Relaxed structures: Ga5PAs4

Films of Ga5PAs4 with (100) faces were cut to different thicknesses. Each has the bulk's composition, and bare surfaces. Indices refer to the conventional cell of the ordered crystal (Imm2). On the cubic axes of the simpler crystal in which P and As aren't told apart, (100) is of the type {110}. The in-plane lattice was held at the bulk's, and all atoms relaxed.

The (100) surface of Ga5PAs4 (Imm2), 4.0 Å film, relaxed in r2SCAN (VASP):
20
Lattice="5.6172 0 0 0 19.8807 0 0 0 14.9873" pbc="T T F"
As 1.616 7.939 6.189
As 1.616 11.942 6.189
As 1.612 3.934 6.258
As 1.612 15.947 6.258
P 1.618 0 6.47
Ga 2.62 9.94 7.123
Ga 2.599 5.952 7.184
Ga 2.599 13.929 7.184
Ga 2.587 1.955 7.275
Ga 2.587 17.926 7.275
Ga 5.396 7.986 7.712
Ga 5.396 11.895 7.712
Ga 5.408 3.989 7.804
Ga 5.408 15.892 7.804
Ga 5.428 0 7.865
P 4.426 9.94 8.517
As 4.42 6.006 8.729
As 4.42 13.874 8.729
As 4.424 2.002 8.798
As 4.424 17.879 8.798

The (100) surface of Ga5PAs4 (Imm2), 4.0 Å film, relaxed in PBEsol (VASP):
20
Lattice="5.6081 0 0 0 19.8541 0 0 0 14.9873" pbc="T T F"
As 1.614 3.928 6.244
As 1.617 7.93 6.178
As 1.617 11.924 6.178
As 1.614 15.926 6.244
P 1.618 0 6.447
Ga 2.614 9.927 7.139
Ga 2.59 5.944 7.197
Ga 2.59 13.91 7.197
Ga 2.578 1.949 7.283
Ga 2.578 17.905 7.283
Ga 5.382 7.978 7.704
Ga 5.382 11.876 7.704
Ga 5.419 0 7.848
Ga 5.394 3.983 7.79
Ga 5.394 15.871 7.79
P 4.422 9.927 8.54
As 4.418 5.999 8.743
As 4.418 13.855 8.743
As 4.421 1.997 8.809
As 4.421 17.857 8.809

The (100) surface of Ga5PAs4 (Imm2), 6.0 Å film, relaxed in r2SCAN (VASP):
30
Lattice="5.6172 0 0 0 19.8807 0 0 0 16.9746" pbc="T T F"
As 1.372 3.946 6.24
As 1.372 15.935 6.24
As 1.389 7.975 6.263
As 1.389 11.905 6.263
P 1.41 0 6.362
Ga 2.589 5.952 6.849
Ga 2.589 13.929 6.849
Ga 2.588 1.941 6.854
Ga 2.661 9.94 6.887
Ga 2.588 17.94 6.854
Ga 0.289 0 8.487
As 4.415 1.975 8.487
Ga 0.252 3.976 8.487
As 4.412 5.981 8.487
Ga 0.221 8.013 8.487
P 4.409 9.94 8.487
Ga 0.221 11.868 8.487
As 4.412 13.9 8.487
Ga 0.252 15.905 8.487
As 4.415 17.906 8.487
Ga 2.588 1.941 10.12
Ga 2.589 5.952 10.126
Ga 2.661 9.94 10.088
Ga 2.589 13.929 10.126
Ga 2.588 17.94 10.12
P 1.41 0 10.613
As 1.372 3.946 10.735
As 1.389 7.975 10.712
As 1.389 11.905 10.712
As 1.372 15.935 10.735

The (100) surface of Ga5PAs4 (Imm2), 6.0 Å film, relaxed in PBEsol (VASP):
30
Lattice="5.6081 0 0 0 19.8541 0 0 0 16.9746" pbc="T T F"
As 1.362 3.937 6.231
As 1.362 15.917 6.231
As 1.374 7.965 6.257
As 1.374 11.889 6.257
P 1.399 0 6.354
Ga 2.581 1.936 6.868
Ga 2.578 5.944 6.863
Ga 2.649 9.927 6.905
Ga 2.578 13.911 6.863
Ga 2.581 17.918 6.868
Ga 0.314 0 8.487
As 4.421 1.971 8.487
Ga 0.275 3.97 8.487
As 4.415 5.973 8.487
Ga 0.235 8.007 8.487
P 4.408 9.927 8.487
Ga 0.235 11.847 8.487
As 4.415 13.881 8.487
Ga 0.275 15.884 8.487
As 4.421 17.883 8.487
Ga 2.581 1.936 10.107
Ga 2.578 5.944 10.112
Ga 2.649 9.927 10.07
Ga 2.578 13.911 10.112
Ga 2.581 17.918 10.107
P 1.399 0 10.621
As 1.362 3.937 10.744
As 1.374 7.965 10.717
As 1.374 11.889 10.717
As 1.362 15.917 10.744

The (100) surface of Ga5PAs4 (Imm2), 7.9 Å film, relaxed in r2SCAN (VASP):
40
Lattice="5.6172 0 0 0 19.8807 0 0 0 18.9619" pbc="T T F"
As 1.37 3.93 6.226
As 1.392 7.971 6.217
As 1.392 11.91 6.217
As 1.37 15.951 6.226
P 1.395 0 6.398
Ga 2.525 5.944 6.93
Ga 2.525 13.937 6.93
Ga 2.54 1.938 6.971
Ga 2.602 9.94 6.958
Ga 2.54 17.943 6.971
Ga 0.119 8.006 8.333
Ga 0.119 11.875 8.333
Ga 0.203 0 8.438
Ga 0.145 3.973 8.371
Ga 0.145 15.908 8.371
As 4.346 5.979 8.517
P 4.353 9.94 8.504
As 4.346 13.901 8.517
As 4.35 1.97 8.566
As 4.35 17.911 8.566
As 1.537 3.961 10.444
As 1.541 7.971 10.396
As 1.541 11.91 10.396
As 1.537 15.92 10.444
P 1.545 0 10.457
Ga 3.012 9.94 10.524
Ga 2.928 1.934 10.629
Ga 2.954 5.967 10.591
Ga 2.954 13.913 10.591
Ga 2.928 17.946 10.629
Ga 5.41 0 12.004
Ga 5.334 3.996 12.032
Ga 5.348 8.003 11.991
Ga 5.348 11.878 11.991
Ga 5.334 15.884 12.032
P 4.204 9.94 12.564
As 4.201 1.969 12.745
As 4.178 6.011 12.736
As 4.178 13.87 12.736
As 4.201 17.911 12.745

The (100) surface of Ga5PAs4 (Imm2), 7.9 Å film, relaxed in PBEsol (VASP):
40
Lattice="5.6081 0 0 0 19.8541 0 0 0 18.9619" pbc="T T F"
As 1.364 3.925 6.214
As 1.384 7.965 6.217
As 1.384 11.889 6.217
As 1.364 15.929 6.214
P 1.385 0 6.384
Ga 2.513 5.938 6.95
Ga 2.513 13.916 6.95
Ga 2.526 1.933 6.987
Ga 2.59 9.927 6.994
Ga 2.526 17.921 6.987
Ga 0.126 7.998 8.341
Ga 0.126 11.856 8.341
Ga 0.214 0 8.433
Ga 0.152 3.97 8.365
Ga 0.152 15.884 8.365
As 4.344 5.974 8.528
P 4.355 9.927 8.521
As 4.344 13.88 8.528
As 4.35 1.967 8.568
As 4.35 17.887 8.568
P 1.551 0 10.441
As 1.539 3.953 10.434
As 1.546 7.96 10.394
As 1.546 11.894 10.394
As 1.539 15.901 10.434
Ga 3.018 9.927 10.529
Ga 2.93 1.929 10.621
Ga 2.956 5.957 10.597
Ga 2.956 13.898 10.597
Ga 2.93 17.925 10.621
Ga 5.395 0 11.968
Ga 5.317 3.989 12.012
Ga 5.33 7.994 11.975
Ga 5.33 11.86 11.975
Ga 5.317 15.865 12.012
P 4.189 9.927 12.578
As 4.188 1.962 12.744
As 4.168 6.002 12.747
As 4.168 13.852 12.747
As 4.188 17.892 12.744
